Computed properties of CuAlSSe (Pc)

This crystal was derived from CuAlSSe (I212121) by rearranging the S and Se atoms into a pattern of space group P1.

Structure relaxed by HSE06 in the program VASP. Relaxed separately: r2SCAN (VASP) and the machine-learned potential SevenNet-l3i5+D3(BJ).

Computing times, on virtual CPUs of a shared Intel Xeon server
Method | k-points | One run
HSE06 (VASP) | 2×2×2 | 5.1 min on 16 CPUs
r2SCAN (VASP) | 4×4×4 | 4.8 min on 16 CPUs
mBEEF (VASP) | 4×4×4 | 10 min on 6 CPUs
mBJ (VASP) | 4×4×4 | 30 min on 4 CPUs
M05 (VASP) | 2×2×2 | 6.6 min on 8 CPUs
SevenNet-l3i5+D3(BJ) | n/a | under 1 s on 1 CPU
One run is the wall time to compute the 16-atom cell from scratch, at fixed geometry with those k-points, plus any analysis of its bands, orbitals and charges, which differs between methods. Semilocal runs correct the energies, forces and stresses of HSE06 (VASP) for a coarse k-mesh, and a single run's time leaves them out.

The formation energy's elemental references include the S8 molecule. The HSE06 k-mesh is coarse, which can put its gap about 0.1 eV off.

data_CuAlSSe
_symmetry_space_group_name_H-M 'Pc'
_symmetry_Int_Tables_number 7
_cell_length_a 6.622
_cell_length_b 7.77
_cell_length_c 6.62
_cell_angle_alpha 90
_cell_angle_beta 108.34
_cell_angle_gamma 90
loop_
_atom_site_label
_atom_site_fract_x
_atom_site_fract_y
_atom_site_fract_z
Al1 0.9946 0.1183 0.2533
Al2 0.5053 0.3673 0.2466
S1 0.6323 0.1269 0.1335
Se1 0.1264 0.3688 0.1264
S2 0.1189 0.1109 0.6155
Se2 0.6216 0.6278 0.1255
Cu1 0.492 0.1113 0.7601
Cu2 0.0089 0.6408 0.2393

Property | HSE06 | r2SCAN | SevenNet-l3i5+D3(BJ)
Band gap (eV) | 2.75 | 1.94 | n/a
Formation energy (eV/atom) | −0.890 | −0.866 | −0.727
Volume per atom (Å³) | 20.21 | 19.88 | 19.57
Bulk modulus (GPa) | n/a | n/a | 77
Harmonic-mean electron mass (m_e) | n/a | 0.195 | n/a

In HSE06 the gap is direct in this ordered cell; the conduction edge is mainly S s, Se s and Al s. M05 typically makes a semiconductor's gap 0.8 eV too wide. The hybrid M05 in the program VASP disagrees on the band gap, giving 3.84 eV.

A sample of this composition has been made, with a cell that fits I-42d (quoted by Reshak et al., 2014).

At 0 K, SevenNet-l3i5+D3(BJ) finds no imaginary vibration in a supercell of 64 atoms.